Computed properties of Co4Ni3 (Cm)

This crystal was built from Rh4Ni3 (Cm) by replacing Rh by Co.

Method
Structure relaxed by PBEsol in the program VASP. Also run on that structure: r2SCAN (VASP). Relaxed separately: the machine-learned potential PET-OMat-S.

Computing times, on virtual CPUs of a shared Intel Xeon server
Method | k-points | One run
PBEsol (VASP) | 11×11×6 | not given
r2SCAN (VASP) | 11×11×6 | not given
PET-OMat-S | n/a | under 1 s on 1 CPU
PBEsol+DMFT (w2dynamics) | 10×10×6 | 22 min on 16 CPUs
One run is the wall time to compute the 7-atom cell from scratch, at fixed geometry with those k-points, plus any analysis of its bands, orbitals and charges, which differs between methods. DMFT's k-points and times are for primitive cells, which can have fewer atoms, and one run covers its bands and all the iterations of its loop.

The density of states is a broadened average over interpolated bands, and can be 20% or more from the value at the Fermi level itself. The spins were started parallel, and another order may lie lower.

Structure
data_Co4Ni3
_symmetry_space_group_name_H-M 'Cm'
_symmetry_Int_Tables_number 8
_cell_length_a 7.724
_cell_length_b 3.47
_cell_length_c 5.466
_cell_angle_alpha 90
_cell_angle_beta 98.11
_cell_angle_gamma 90
loop_
_atom_site_label
_atom_site_fract_x
_atom_site_fract_y
_atom_site_fract_z
Ni1 0.9983 0 0.9891
Ni2 0.142 0 0.4212
Ni3 0.427 0 0.2764
Co1 0.2834 0 0.8479
Co2 0.5708 0 0.7078
Co3 0.714 0 0.1314
Co4 0.8552 0 0.5611

Properties
Property | PBEsol | PET-OMat-S | r2SCAN
Formation energy (eV/atom) | 0.002 | 0.000 | n/a
Spin moment per atom (μB) | 1.20 | n/a | 1.33
Volume per atom (Å³) | 10.36 | 10.80 | n/a
Bulk modulus (GPa) | n/a | 178 | n/a
Density of states at E_F (states/eV per atom) | 1.07 | n/a | 0.89

It has no band gap in PBEsol, and the states at the Fermi level are mainly Co d and Ni d. Dynamical mean-field theory (PBEsol+DMFT in w2dynamics; U = 7.3 eV and J = 0.88 eV on Co d; U = 8.5 eV and J = 0.93 eV on Ni d) describes the paramagnet at 600 K. Such results depend on U and J. The paramagnet is a Fermi liquid. It has a mass enhancement of 2.4 and unscreened d moments of up to 1.0 μB.

Stability
At 0 K, PET-OMat-S finds no imaginary vibration in a supercell of 56 atoms.